Relaxed structures: SnS2

A second layer was laid on a sheet of SnS2, in different stackings. The atoms and the in-plane lattice relaxed, and the threefold axis kept the layers from sliding.

A sheet of SnS2, two layers, parallel, S over a deeper S, relaxed in PBE+D3(BJ) (GPAW):
6
Lattice="3.66 0 0 -1.83 3.1697 0 0 0 21.9294" pbc="T T F"
S 1.83 1.057 6.57
Sn 0 2.113 8.053
S 0 0 9.532
S 1.83 1.057 12.397
Sn 0 2.113 13.877
S 0 0 15.359
